Relaxed structures from a DFT study of interstitial Ta in TiO2 (P42/mnm)

They can include metastable forms and reference structures, such as a clean host or a free molecule. Learned potentials proposed many of the starting structures, and made any amorphous part.

A periodic cell (O52TaTi26, charge +3), relaxed in r2SCAN:
79
Lattice="9.1927 0 -2.9531 0 4.5963 -8.8593 4.5963 9.1927 0" pbc="T T T"
Ti 6.882 4.593 -10.396
O 8.441 5.673 -10.335
Ti 6.932 7.162 -10.343
O 10.018 8.311 -10.341
O 8.255 10.121 -10.329
Ti 11.375 11.225 -10.322
O 9.869 12.745 -10.319
O 6.042 5.836 -8.982
O 12.242 12.552 -8.962
Ti 0.182 4.6 -8.904
O 1.45 5.986 -8.851
O 3.131 7.844 -8.866
O 7.651 12.417 -8.856
Ta 4.35 4.647 -8.781
Ti 9.341 4.625 -8.819
O 10.613 6.015 -8.845
O 7.726 7.863 -8.799
Ti 4.555 9.182 -8.832
Ti 9.142 9.222 -8.842
O 10.565 10.539 -8.782
O 5.959 10.557 -8.844
O 5.414 3.694 -7.396
O 8.285 5.522 -7.4
Ti 11.466 6.92 -7.36
Ti 2.253 7.039 -7.357
O 5.423 8.237 -7.393
O 10.028 8.274 -7.377
O 3.684 10.092 -7.366
O 8.266 10.116 -7.369
O 12.886 10.175 -7.409
Ti 11.504 11.572 -7.381
O 5.435 12.851 -7.375
O 3.654 5.582 -7.314
Ti 6.901 6.88 -7.329
Ti 6.849 11.424 -7.336
O 3.128 3.225 -5.913
O 7.731 3.231 -5.878
Ti 9.12 4.659 -5.891
O 5.965 5.962 -5.908
O 10.572 6.019 -5.876
O 7.723 7.804 -5.924
O 3.136 7.853 -5.876
O 12.333 7.853 -5.899
Ti 4.612 9.159 -5.891
Ti 9.219 9.196 -5.935
O 5.965 10.574 -5.892
O 10.573 10.595 -5.936
Ti 4.591 4.537 -5.802
O 8.246 10.129 -4.466
O 8.298 0.938 -4.405
Ti 6.847 2.243 -4.436
Ti 2.251 2.321 -4.42
O 5.407 3.64 -4.383
O 0.855 3.693 -4.398
O 10.015 3.705 -4.435
O 3.674 5.518 -4.423
O 8.256 5.549 -4.439
Ti 6.8 6.902 -4.442
Ti 11.447 6.959 -4.438
O 5.429 8.29 -4.416
O 10.006 8.297 -4.413
O 7.725 3.281 -3.019
Ti 9.114 4.646 -2.976
O 5.947 5.967 -2.974
O 10.557 5.956 -3.009
O 7.68 7.802 -2.954
Ti 8.946 9.182 -3.037
Ti 4.505 9.275 -2.97
O 6.055 1.259 -2.868
O 1.372 1.402 -2.949
O 3.12 3.245 -2.948
Ti 4.464 4.635 -2.903
O 12.259 7.957 -2.865
O 3.66 0.967 -1.501
Ti 2.186 2.393 -1.495
O 5.419 3.71 -1.478
Ti 6.768 6.809 -1.495
O 5.442 8.269 -1.515
O 3.673 5.572 -1.443

A periodic cell (O52TaTi26, charge +1), relaxed in r2SCAN:
79
Lattice="9.1927 0 -2.9531 0 4.5963 -8.8593 4.5963 9.1927 0" pbc="T T T"
Ti 6.89 6.988 -10.355
O 8.264 10.006 -10.365
O 10.208 12.893 -10.426
O 10.144 8.388 -10.316
Ti 11.529 11.411 -10.319
O 8.205 5.501 -10.249
Ti 4.99 4.47 -8.868
Ta 2.31 4.603 -8.858
O 5.994 6.042 -8.86
O 10.593 6.039 -8.874
O 1.171 6.248 -8.863
O 3.251 7.776 -8.863
O 7.821 7.798 -8.865
Ti 4.604 9.198 -8.863
O 5.967 10.619 -8.86
O 8.044 12.146 -8.861
O 12.459 12.362 -8.887
Ti 9.259 4.61 -8.83
Ti 9.207 9.192 -8.846
O 10.579 10.645 -8.839
O 1.026 3.817 -7.486
O 3.599 5.381 -7.484
O 8.293 5.489 -7.421
Ti 6.936 6.926 -7.374
O 5.541 8.323 -7.388
O 10.136 8.313 -7.391
O 3.699 10.052 -7.374
O 12.924 10.081 -7.369
Ti 11.602 11.468 -7.379
O 5.63 3.719 -7.308
Ti 2.298 7.053 -7.339
O 8.273 9.999 -7.347
Ti 6.932 11.347 -7.344
O 3.227 3.174 -5.924
O 7.825 3.191 -5.885
Ti 4.579 4.608 -5.903
Ti 9.146 4.609 -5.913
O 5.968 6.026 -5.938
O 10.57 6.042 -5.911
O 3.25 7.8 -5.873
O 7.841 7.76 -5.909
Ti 4.644 9.158 -5.903
Ti 9.259 9.189 -5.902
O 5.983 10.592 -5.875
O 10.586 10.606 -5.936
O 10.136 3.801 -4.474
Ti 6.906 6.902 -4.456
O 12.782 10.078 -4.507
Ti 2.312 2.306 -4.434
Ti 6.804 2.328 -4.439
O 0.92 3.714 -4.422
O 5.486 3.718 -4.45
O 3.69 5.51 -4.444
O 8.273 5.488 -4.429
Ti 2.309 6.897 -4.407
Ti 11.47 6.88 -4.442
O 5.528 8.289 -4.419
O 10.116 8.309 -4.399
O 8.3 10.086 -4.441
O 3.237 3.207 -2.989
O 7.83 3.151 -2.982
Ti 4.572 4.638 -2.959
Ti 9.206 4.615 -2.973
O 5.969 5.997 -2.996
O 10.592 6 -2.952
O 12.418 7.755 -2.957
Ti 4.637 9.197 -2.964
Ti 9.149 9.192 -2.979
Ti 8.828 0.136 -2.946
O 1.396 1.431 -2.939
O 5.952 1.438 -2.931
O 3.246 7.772 -2.928
O 7.818 7.762 -2.946
Ti 2.282 2.454 -1.519
O 5.521 3.747 -1.487
O 3.678 5.476 -1.475
Ti 6.916 6.747 -1.525
O 3.599 0.788 -1.376
O 5.62 8.418 -1.381

A periodic cell (O52TaTi26, charge +5), relaxed in r2SCAN:
79
Lattice="9.1927 0 -2.9531 0 4.5963 -8.8593 4.5963 9.1927 0" pbc="T T T"
Ti 6.904 4.57 -10.468
O 8.394 5.643 -10.327
Ti 6.871 7.274 -10.327
O 10.05 8.343 -10.334
O 8.236 10.098 -10.327
Ti 11.389 11.093 -10.302
O 9.904 12.778 -10.33
O 6.067 5.85 -9.023
O 12.202 12.534 -9.022
Ti 0.238 4.614 -8.921
O 3.141 7.849 -8.865
O 7.667 12.42 -8.859
Ti 9.38 4.641 -8.815
Ta 4.368 4.659 -8.788
O 1.45 6.002 -8.849
O 10.611 6.025 -8.848
O 7.728 7.851 -8.807
Ti 4.551 9.189 -8.828
Ti 9.127 9.219 -8.831
O 10.556 10.549 -8.769
O 5.955 10.568 -8.844
O 0.858 3.682 -7.372
O 5.424 3.702 -7.394
O 8.281 5.498 -7.405
Ti 2.263 7.039 -7.365
Ti 11.489 6.962 -7.371
O 5.436 8.233 -7.405
O 10.024 8.28 -7.383
O 3.695 10.08 -7.352
O 8.267 10.116 -7.367
O 12.891 10.172 -7.418
Ti 11.525 11.582 -7.371
O 3.671 5.584 -7.317
Ti 6.903 6.85 -7.324
Ti 6.853 11.427 -7.346
O 3.127 3.228 -5.909
O 7.725 3.223 -5.87
Ti 9.128 4.664 -5.888
O 5.969 5.96 -5.911
O 10.563 6.025 -5.883
O 7.728 7.791 -5.921
O 3.146 7.858 -5.883
O 12.315 7.857 -5.888
Ti 4.667 9.12 -5.871
Ti 9.202 9.175 -5.928
O 5.972 10.571 -5.897
O 10.588 10.598 -5.932
Ti 4.593 4.502 -5.81
Ti 11.411 6.947 -4.458
O 8.258 10.141 -4.463
O 8.298 0.928 -4.384
Ti 6.831 2.237 -4.449
Ti 2.245 2.313 -4.425
O 5.409 3.644 -4.368
O 0.828 3.677 -4.406
O 10.013 3.708 -4.429
O 3.668 5.532 -4.44
O 8.253 5.537 -4.431
Ti 6.79 6.866 -4.442
O 5.434 8.281 -4.395
O 10 8.315 -4.402
O 3.114 3.257 -2.958
O 7.721 3.261 -2.998
Ti 9.106 4.628 -2.975
O 5.941 5.964 -2.958
O 10.546 5.967 -2.995
O 7.678 7.794 -2.954
Ti 8.9 9.168 -3.034
Ti 4.493 9.301 -2.96
O 1.372 1.408 -2.946
Ti 4.425 4.695 -2.936
O 6.083 1.264 -2.82
O 12.233 7.937 -2.818
O 3.648 0.961 -1.505
Ti 2.206 2.415 -1.512
O 5.393 3.728 -1.484
Ti 6.783 6.812 -1.485
O 5.437 8.267 -1.516
O 3.656 5.582 -1.434

A periodic cell (O52TaTi26, charge +2, atomic moments summing to 0.9 μB), relaxed in r2SCAN:
79
Lattice="9.1927 0 -2.9531 0 4.5963 -8.8593 4.5963 9.1927 0" pbc="T T T"
Ti 6.892 6.985 -10.363
O 8.265 10.009 -10.357
O 10.204 12.897 -10.422
O 8.208 5.497 -10.254
O 10.145 8.384 -10.325
Ti 11.52 11.41 -10.309
Ti 4.986 4.482 -8.868
Ta 2.311 4.6 -8.861
O 5.989 6.05 -8.858
O 10.593 6.047 -8.883
O 1.202 6.226 -8.864
O 3.252 7.776 -8.863
O 7.825 7.8 -8.868
Ti 4.604 9.198 -8.862
O 5.964 10.618 -8.863
O 8.017 12.168 -8.862
O 12.458 12.361 -8.885
Ti 9.273 4.621 -8.837
Ti 9.217 9.166 -8.833
O 10.581 10.638 -8.838
O 1.039 3.813 -7.482
O 3.57 5.384 -7.483
O 8.297 5.495 -7.419
Ti 6.923 6.925 -7.385
O 5.544 8.329 -7.388
O 10.14 8.31 -7.387
O 8.282 9.999 -7.351
O 3.696 10.05 -7.372
O 12.927 10.081 -7.363
Ti 11.598 11.475 -7.385
O 5.623 3.718 -7.312
Ti 2.307 7.097 -7.315
Ti 6.934 11.3 -7.338
O 3.222 3.161 -5.934
O 7.824 3.195 -5.888
Ti 4.573 4.597 -5.903
Ti 9.131 4.607 -5.935
O 5.965 6.031 -5.938
O 10.57 6.038 -5.906
O 3.255 7.802 -5.866
O 7.839 7.764 -5.912
Ti 4.638 9.162 -5.904
Ti 9.281 9.191 -5.884
O 5.981 10.593 -5.875
O 10.587 10.603 -5.931
O 5.483 3.719 -4.455
O 10.13 3.797 -4.47
Ti 6.911 6.928 -4.482
O 12.787 10.082 -4.501
Ti 2.315 2.305 -4.434
Ti 6.81 2.325 -4.434
O 0.926 3.718 -4.425
O 3.684 5.5 -4.447
O 8.27 5.49 -4.434
Ti 2.311 6.876 -4.379
Ti 11.483 6.875 -4.431
O 5.534 8.3 -4.413
O 10.109 8.307 -4.393
O 8.294 10.08 -4.438
O 3.24 3.208 -2.991
O 7.828 3.16 -2.98
Ti 4.585 4.636 -2.961
Ti 9.194 4.636 -2.991
O 5.964 5.996 -3
O 12.421 7.748 -2.957
Ti 4.641 9.211 -2.961
Ti 9.137 9.184 -2.97
Ti 8.83 0.12 -2.948
O 1.397 1.443 -2.931
O 5.952 1.439 -2.933
O 10.587 5.998 -2.95
O 3.247 7.768 -2.926
O 7.817 7.753 -2.937
Ti 6.909 6.703 -1.55
Ti 2.285 2.499 -1.532
O 5.522 3.75 -1.489
O 3.673 5.471 -1.477
O 3.58 0.793 -1.377
O 5.647 8.412 -1.382

A periodic cell (O52TaTi26, charge +4, atomic moments summing to 0.9 μB), relaxed in r2SCAN:
79
Lattice="9.1927 0 -2.9531 0 4.5963 -8.8593 4.5963 9.1927 0" pbc="T T T"
Ti 6.886 4.585 -10.427
O 8.424 5.655 -10.328
Ti 6.896 7.216 -10.337
O 10.034 8.325 -10.339
O 8.246 10.112 -10.327
Ti 11.388 11.168 -10.313
O 9.88 12.763 -10.324
O 6.05 5.843 -9.001
O 12.226 12.543 -8.983
Ti 0.203 4.606 -8.907
O 1.451 5.991 -8.851
O 3.136 7.843 -8.865
O 7.658 12.419 -8.856
Ti 9.357 4.637 -8.819
Ta 4.363 4.653 -8.787
O 10.613 6.018 -8.845
O 7.727 7.856 -8.808
Ti 4.554 9.186 -8.829
Ti 9.136 9.221 -8.839
O 10.562 10.546 -8.78
O 5.958 10.563 -8.845
O 5.417 3.698 -7.396
O 8.283 5.511 -7.401
Ti 11.477 6.941 -7.367
Ti 2.253 7.037 -7.363
O 5.429 8.236 -7.398
O 10.026 8.277 -7.38
O 3.686 10.088 -7.362
O 8.267 10.114 -7.369
O 12.887 10.173 -7.412
Ti 11.517 11.58 -7.378
O 5.446 12.861 -7.372
O 3.662 5.581 -7.317
Ti 6.905 6.867 -7.325
Ti 6.85 11.425 -7.339
O 3.13 3.226 -5.911
O 7.729 3.227 -5.874
Ti 9.129 4.662 -5.892
O 5.967 5.963 -5.911
O 10.57 6.023 -5.876
O 7.725 7.797 -5.923
O 3.139 7.853 -5.88
O 12.325 7.854 -5.894
Ti 4.635 9.138 -5.88
Ti 9.213 9.189 -5.93
O 5.965 10.571 -5.894
O 10.58 10.596 -5.933
Ti 4.594 4.516 -5.808
O 8.249 10.135 -4.466
O 8.298 0.935 -4.396
Ti 6.838 2.238 -4.443
Ti 2.245 2.317 -4.423
O 5.41 3.643 -4.376
O 0.843 3.686 -4.403
O 10.015 3.708 -4.431
O 3.673 5.523 -4.429
O 8.256 5.542 -4.435
Ti 6.794 6.881 -4.442
Ti 11.432 6.957 -4.445
O 5.43 8.286 -4.408
O 10.004 8.304 -4.409
O 3.118 3.249 -2.953
O 7.724 3.271 -3.006
Ti 9.11 4.637 -2.975
O 5.944 5.965 -2.964
O 10.553 5.963 -2.999
O 7.678 7.799 -2.955
Ti 8.922 9.175 -3.039
Ti 4.497 9.289 -2.961
O 6.064 1.263 -2.851
O 1.372 1.405 -2.949
Ti 4.445 4.664 -2.919
O 12.25 7.952 -2.848
O 3.653 0.963 -1.503
Ti 2.198 2.403 -1.504
O 5.409 3.716 -1.477
Ti 6.776 6.812 -1.491
O 5.44 8.27 -1.513
O 3.665 5.575 -1.439

A periodic cell (O128TaTi64, charge +5), relaxed in r2SCAN:
193
Lattice="-9.1927 -9.1927 0 9.1927 -9.1927 0 0 -9.1927 11.8124" pbc="T T T"
O -1.385 -15.164 0.006
Ti 0.039 -13.796 0.039
O -6.048 -10.574 0.011
O 3.202 -10.583 0.01
O -7.769 -7.799 0.007
O 1.466 -7.809 0.017
O 3.203 -5.986 -0.001
Ti 0.041 -4.565 0.015
Ti 4.567 -4.639 0.015
O -3.193 -3.212 0.003
Ti 4.569 -13.769 0.054
O -3.195 -12.434 0.085
Ta -4.755 -9.156 0.071
Ti 0.209 -9.189 0.071
O -1.4 -5.948 0.064
Ti 6.905 -11.49 1.449
O -0.889 -17.48 1.472
Ti -2.289 -16.08 1.456
Ti 2.25 -16.014 1.479
O -3.708 -14.694 1.485
O 0.887 -14.673 1.494
O -5.504 -12.882 1.476
O 3.715 -12.892 1.495
O -0.868 -12.818 1.452
Ti -6.93 -11.533 1.548
Ti 2.339 -11.514 1.475
Ti -2.252 -11.435 1.532
O -8.293 -10.105 1.476
O -3.708 -10.076 1.465
O 0.896 -10.135 1.498
O 5.507 -10.091 1.471
O -0.862 -8.303 1.456
O 3.72 -8.274 1.476
O -5.49 -8.22 1.532
Ti 2.336 -6.872 1.54
O -3.711 -5.555 1.451
O 0.917 -5.496 1.476
O -0.874 -3.688 1.484
Ti -2.251 -6.949 1.55
Ti 0.021 -18.398 2.922
O 1.403 -16.98 2.945
O -1.397 -15.164 2.943
Ti -4.586 -13.752 2.947
O -3.179 -12.357 2.923
O 6.011 -12.405 2.943
O -5.987 -10.586 2.942
O 3.206 -10.583 2.943
Ti 4.608 -9.18 2.915
O 1.414 -7.794 2.949
O -1.393 -6.017 2.933
Ti 0.009 -4.613 2.943
O -3.179 -16.987 2.955
O 3.189 -15.17 2.962
Ti 4.64 -13.829 2.981
Ti -0.019 -13.743 2.995
O -7.79 -12.4 2.976
O 1.412 -12.396 2.956
O -1.4 -10.563 2.967
O 7.796 -10.586 2.952
Ti 0.009 -9.166 3.011
O -3.177 -7.817 2.959
O 3.207 -5.979 2.97
Ti -4.575 -9.224 3.079
O 0.912 -19.278 4.428
O -0.883 -17.471 4.418
O 3.706 -17.483 4.443
Ti -2.283 -16.082 4.38
Ti 2.284 -16.09 4.399
O -3.671 -14.685 4.418
O 0.887 -14.687 4.423
O 5.517 -14.69 4.44
O -5.466 -12.879 4.438
O -0.906 -12.887 4.442
O 3.724 -12.882 4.42
O 8.288 -12.886 4.419
Ti 2.319 -11.485 4.394
Ti 6.904 -11.489 4.373
O 0.908 -10.089 4.432
O 5.498 -10.1 4.415
O -0.884 -8.281 4.438
O 3.709 -8.29 4.424
O 0.891 -5.497 4.435
Ti -6.87 -11.48 4.471
Ti -2.292 -11.506 4.476
O -3.693 -10.101 4.458
Ti -2.291 -6.897 4.485
Ti 2.305 -6.893 4.459
Ti 4.62 -9.211 5.834
O -1.405 -19.759 5.899
Ti -0.015 -18.354 5.852
O -3.172 -17.01 5.901
O 1.416 -16.979 5.914
O -5.994 -15.176 5.902
O -1.39 -15.21 5.931
O 3.208 -15.169 5.886
O 7.795 -15.169 5.916
Ti -4.55 -13.837 5.883
Ti 0.012 -13.81 5.929
Ti 4.596 -13.768 5.914
Ti 9.179 -13.753 5.867
O -7.774 -12.396 5.9
O -3.18 -12.404 5.918
O 1.403 -12.4 5.887
O 6.007 -12.367 5.923
O -5.98 -10.586 5.916
O -1.399 -10.588 5.906
O 3.2 -10.588 5.907
Ti 0.002 -9.201 5.937
O -3.182 -7.794 5.91
O 1.404 -7.79 5.91
Ti 4.602 -18.368 5.98
Ti -2.309 -20.653 7.308
O 0.918 -19.326 7.342
O -5.49 -17.441 7.342
Ti -2.271 -16.138 7.322
Ti 2.341 -16.044 7.321
Ti 2.272 -11.504 7.313
O -0.874 -22.023 7.403
Ti 2.344 -20.719 7.39
O -3.726 -19.277 7.398
O -0.842 -17.495 7.41
O 3.719 -17.462 7.393
Ti -6.926 -16.055 7.381
Ti 6.903 -16.075 7.413
O -8.298 -14.678 7.363
O -3.705 -14.747 7.406
O 0.919 -14.689 7.386
O 5.487 -14.691 7.378
O -5.471 -12.892 7.362
O -0.877 -12.882 7.379
O 3.693 -12.882 7.383
Ti -2.287 -11.493 7.407
O -3.685 -10.089 7.396
O 0.895 -10.104 7.382
O -0.894 -8.29 7.388
Ti -4.802 -18.401 8.735
Ti 0.036 -22.988 8.798
O -3.189 -21.617 8.796
Ti 0.274 -18.38 8.769
O 1.481 -16.991 8.844
O -1.4 -15.145 8.803
Ti -4.629 -13.762 8.819
Ti 4.563 -13.816 8.848
O 3.143 -10.576 8.847
O 1.426 -21.596 8.86
O 3.201 -19.772 8.851
Ti 4.613 -18.38 8.891
O -7.785 -16.985 8.85
O 6.005 -16.972 8.873
O -6.015 -15.16 8.855
O 3.206 -15.173 8.869
O 7.809 -15.166 8.858
Ti 0.027 -13.757 8.855
O -3.192 -12.404 8.857
O 1.403 -12.4 8.856
O -1.392 -10.597 8.869
Ti -0.003 -9.193 8.871
O -1.504 -19.646 8.977
O -3.056 -17.14 8.991
Ti -2.225 -18.412 10.2
O 0.894 -23.875 10.336
O -0.864 -22.095 10.334
O 3.711 -22.072 10.334
Ti 2.341 -20.706 10.338
O -3.824 -19.412 10.333
O 0.916 -19.299 10.335
O 5.5 -19.29 10.34
O 3.712 -17.473 10.341
O 8.309 -17.471 10.337
O -5.492 -17.446 10.306
O -0.74 -17.342 10.339
Ti 6.909 -16.076 10.34
Ti -6.948 -16.027 10.323
Ti 2.33 -16.048 10.345
Ti -2.236 -15.703 10.344
O -3.725 -14.675 10.337
O 0.898 -14.71 10.337
O 5.528 -14.642 10.339
O -0.906 -12.919 10.336
O 3.71 -12.86 10.34
Ti -2.297 -11.496 10.338
Ti 2.254 -11.544 10.32
O 0.902 -10.1 10.335
Ti -2.374 -21.094 10.361
O -1.536 -19.642 11.643
O -3.066 -17.138 11.648
O 3.184 -24.362 11.81
O 1.427 -21.597 11.81
Ti -9.185 -18.377 11.804
Ti 4.611 -18.378 11.808
O 6.007 -16.973 11.804
O 1.405 -12.397 11.811
O -1.392 -10.598 11.804

A periodic cell (O52TaTi26, charge +5), relaxed in r2SCAN:
79
Lattice="9.1927 0 -2.9531 0 4.5963 -8.8593 4.5963 9.1927 0" pbc="T T T"
Ti 6.814 7.149 -10.396
O 10.053 8.38 -10.36
Ti 11.436 11.314 -10.406
O 8.186 10.069 -10.332
O 8.135 5.378 -10.201
O 10.197 13.053 -10.175
Ti 6.961 4.642 -8.92
Ti 9.623 4.563 -8.864
O 5.814 6.143 -8.861
O 10.555 6.095 -8.862
O 3.162 7.787 -8.894
O 7.774 7.794 -8.862
Ti 4.508 9.232 -8.876
Ti 9.15 9.212 -8.859
O 5.907 10.586 -8.851
O 10.505 10.634 -8.854
O 12.489 12.249 -8.854
O 7.724 12.314 -8.86
Ta 4.167 4.661 -8.843
O 1.289 6.055 -8.835
O 0.932 3.714 -7.457
O 5.589 3.869 -7.541
O 8.122 5.382 -7.54
Ti 11.495 6.967 -7.361
Ti 2.205 7.061 -7.428
O 10.082 8.349 -7.389
O 5.466 8.359 -7.379
O 3.612 10.052 -7.384
O 8.227 10.058 -7.374
O 3.569 5.523 -7.29
Ti 6.847 7.105 -7.313
O 12.82 10.047 -7.35
Ti 11.473 11.332 -7.337
Ti 6.826 11.363 -7.321
O 3.186 3.18 -5.934
O 7.739 3.191 -5.929
Ti 9.072 4.608 -5.916
O 5.968 6.051 -5.926
O 10.504 6.052 -5.945
O 3.168 7.835 -5.911
O 7.796 7.808 -5.885
Ti 4.549 9.165 -5.864
Ti 9.189 9.18 -5.929
O 5.925 10.621 -5.865
O 10.5 10.64 -5.895
Ti 4.671 4.638 -5.848
O 9.998 3.75 -4.46
O 3.66 5.515 -4.477
O 8.214 5.512 -4.457
Ti 11.432 6.913 -4.489
Ti 2.364 2.309 -4.426
Ti 6.851 2.285 -4.421
O 0.942 3.737 -4.363
O 5.457 3.731 -4.415
Ti 6.857 6.939 -4.377
O 5.477 8.32 -4.427
O 10.075 8.331 -4.425
O 8.28 10.089 -4.403
O 12.824 10.085 -4.428
O 1.332 1.421 -2.968
O 7.782 3.206 -2.98
Ti 4.436 4.625 -2.977
Ti 9.079 4.689 -2.968
O 5.91 6.035 -2.974
O 10.475 6.037 -2.978
Ti 13.674 9.146 -2.977
Ti 9.19 9.217 -3.009
O 5.963 1.453 -2.921
O 3.15 3.219 -2.936
O 3.179 7.79 -2.943
O 7.791 7.777 -2.912
O 12.324 7.771 -2.93
Ti 4.628 9.217 -2.92
O 3.569 0.911 -1.556
Ti 2.093 2.367 -1.485
O 5.452 3.787 -1.502
O 3.609 5.506 -1.474
Ti 6.764 6.817 -1.501
O 5.441 8.308 -1.432

A periodic cell (O128TaTi64, charge +5), relaxed in r2SCAN:
193
Lattice="-9.1927 -9.1927 0 9.1927 -9.1927 0 0 -9.1927 11.8124" pbc="T T T"
O -1.399 -15.188 0.001
Ti -0.021 -13.782 0.002
Ti 4.567 -13.767 0.006
O -3.227 -12.388 0
O 1.364 -12.382 0
O 5.983 -12.393 0.001
O -1.264 -10.746 0.003
O -6.031 -10.64 0
O 3.142 -10.564 0.002
Ti 0.459 -9.287 0.008
Ta -4.969 -9.111 0.009
O -7.726 -7.839 0.001
O 1.421 -7.766 0.002
O 5.984 -7.794 0.003
O -3.347 -7.665 0.003
O -5.972 -6.012 0.003
O -1.395 -6.003 0.002
O 3.202 -6.003 0.002
Ti 0.008 -4.578 0.003
O 1.379 -3.201 -0.001
O -1.391 -1.409 0
Ti 0.013 -0.022 0.001
O -3.563 -9.955 1.316
O -1.03 -8.432 1.328
O -0.885 -17.487 1.462
Ti -2.294 -16.098 1.467
Ti 2.232 -16.005 1.492
O -3.69 -14.683 1.485
O 0.89 -14.681 1.464
O -5.524 -12.916 1.474
O -0.934 -12.94 1.5
O 3.688 -12.896 1.472
Ti -2.319 -11.678 1.547
Ti -6.936 -11.57 1.545
Ti 2.35 -11.531 1.493
Ti 6.892 -11.481 1.466
O -8.281 -10.105 1.484
O 5.482 -10.097 1.463
O 3.68 -8.289 1.484
Ti 2.321 -6.847 1.526
O 0.911 -5.481 1.474
O -3.687 -5.449 1.496
O -0.913 -3.711 1.485
O 0.949 -10.102 1.564
O -5.547 -8.276 1.591
Ti -2.311 -6.688 1.564
Ti 0.015 -18.385 2.925
O -3.198 -16.993 2.946
O -5.939 -10.619 2.922
O -1.423 -10.618 2.936
O 7.792 -10.593 2.946
Ti 4.597 -9.196 2.917
O -3.183 -7.774 2.938
O 1.339 -7.777 2.929
Ti 0.018 -4.576 2.948
O 1.382 -16.964 2.961
O -1.384 -15.203 2.952
O 3.187 -15.167 2.956
Ti -4.624 -13.824 2.95
Ti 0.011 -13.811 3.016
Ti 4.579 -13.758 3.025
O -7.797 -12.388 2.985
O -3.25 -12.378 2.976
O 1.394 -12.41 2.952
O 5.977 -12.381 2.951
O 3.207 -10.617 2.96
Ti -0.063 -9.213 3.019
O -1.362 -6.005 2.981
O 3.19 -6.007 2.975
Ti -4.522 -9.185 3.062
O 0.919 -19.277 4.42
O -0.906 -17.498 4.43
O 3.719 -17.491 4.418
Ti -2.283 -16.087 4.398
Ti 2.315 -16.081 4.422
O -3.696 -14.691 4.417
O 0.902 -14.69 4.448
O 5.492 -14.687 4.426
O -5.501 -12.898 4.435
O -0.906 -12.897 4.425
O 8.287 -12.895 4.42
Ti 2.262 -11.505 4.419
Ti 6.887 -11.499 4.397
O 0.869 -10.094 4.407
O 5.499 -10.087 4.425
O -0.923 -8.305 4.442
O 3.677 -8.303 4.413
O 0.899 -5.495 4.432
O 3.684 -12.89 4.451
Ti -2.269 -11.49 4.486
Ti -6.837 -11.45 4.462
O -3.676 -10.086 4.458
Ti -2.317 -6.903 4.501
Ti 2.244 -6.938 4.45
Ti 4.592 -9.19 5.83
O 1.395 -21.567 5.896
O -1.389 -19.796 5.895
O 3.197 -19.769 5.924
Ti -0.002 -18.391 5.851
O -3.212 -16.983 5.892
O 1.395 -17.003 5.897
O 5.981 -16.981 5.921
O -5.997 -15.209 5.897
O -1.403 -15.19 5.904
O 3.195 -15.207 5.918
O 7.791 -15.19 5.912
Ti -4.595 -13.807 5.871
Ti 0 -13.784 5.943
Ti 4.589 -13.804 5.946
O -3.199 -12.395 5.91
O 1.394 -12.373 5.917
O 5.994 -12.392 5.903
O -1.39 -10.602 5.918
O 3.196 -10.576 5.891
O 1.396 -7.812 5.918
Ti 0.01 -4.582 5.867
Ti 4.591 -18.373 5.984
Ti -0.003 -9.2 5.959
Ti -2.274 -20.682 7.322
Ti -2.327 -16.11 7.322
O -0.904 -22.09 7.387
Ti 2.275 -20.694 7.398
O -3.673 -19.277 7.36
O 0.874 -19.288 7.405
O -5.473 -17.49 7.396
O -0.923 -17.501 7.373
O 3.675 -17.493 7.4
Ti -6.877 -16.075 7.387
Ti 2.24 -16.119 7.362
Ti 6.902 -16.088 7.421
O -8.289 -14.691 7.366
O -3.703 -14.688 7.391
O 0.897 -14.684 7.381
O 5.495 -14.69 7.396
O -5.509 -12.89 7.362
O -0.907 -12.892 7.393
O 3.688 -12.895 7.381
Ti -2.318 -11.493 7.412
Ti 2.352 -11.444 7.352
O -3.695 -10.085 7.388
O 0.916 -10.085 7.395
O -0.907 -8.307 7.385
Ti 0.002 -23.013 8.794
O -3.249 -21.572 8.836
Ti -4.537 -18.376 8.75
Ti -0.055 -18.413 8.791
O -1.363 -15.192 8.829
O 3.189 -15.198 8.841
Ti -4.627 -13.759 8.794
O 1.395 -12.386 8.828
O 1.393 -21.604 8.86
O -1.419 -19.813 8.88
O 3.205 -19.808 8.853
Ti 4.574 -18.394 8.897
O -7.81 -16.966 8.854
O -3.182 -16.96 8.879
O 1.34 -16.968 8.885
O 5.994 -16.992 8.868
O -6.007 -15.168 8.86
O 7.808 -15.204 8.864
Ti 0.008 -13.755 8.86
Ti 4.564 -13.823 8.865
O -3.219 -12.38 8.862
O -1.403 -10.594 8.868
O 3.253 -10.614 8.89
Ti -0.003 -9.199 8.887
O -5.541 -17.469 10.23
Ti -2.311 -15.862 10.249
O -0.932 -22.134 10.314
O 3.685 -22.088 10.346
Ti -2.316 -20.878 10.261
Ti 2.322 -20.747 10.331
O 0.947 -19.293 10.258
O 3.681 -17.484 10.333
Ti 6.89 -16.108 10.349
Ti -6.977 -16.02 10.314
Ti 2.305 -16.034 10.285
O 0.91 -14.673 10.338
O 5.501 -14.684 10.328
O -3.689 -14.636 10.319
O -0.917 -12.904 10.328
O 3.669 -12.915 10.34
Ti 2.246 -11.571 10.275
Ti -2.31 -11.487 10.347
O 0.912 -10.107 10.329
O 0.89 -23.874 10.351
O 5.479 -19.287 10.351
O 8.306 -17.487 10.352
O -3.556 -19.146 10.499
O -1.029 -17.617 10.479
Ti 4.577 -18.371 11.811
Ti -2.188 -18.346 11.79
Ti 4.572 -13.83 11.811
